Relaxed structures: HgVS2

In HgVS2, the spins of the V atoms were started parallel, alternating in sign from one plane of V to the next, or absent. Indices refer to the conventional cell of the ordered crystal (Pmc21). The atoms, the lattice and the sizes of the moments relaxed in each state.

HgVS2 (Pmc21), spins alternating (100) planes, relaxed in rVV10:
{"group": "Pmc2_1", "cell": {"a": 9.102, "b": 3.213, "c": 5.616}, "sites": [["Hg", "2a", 0, 0.0246, 0.9998], ["S", "4c", 0.3374, 0.2525, 0.9809], ["V", "2b", 0.5, 0.2484, 0.3137]]}

HgVS2 (Pmc21), no spin, relaxed in rVV10:
{"group": "Pmc2_1", "cell": {"a": 9.036, "b": 3.211, "c": 5.622}, "sites": [["Hg", "2a", 0, 0.0349, 0.9988], ["S", "4c", 0.3372, 0.252, 0.9813], ["V", "2b", 0.5, 0.2482, 0.314]]}
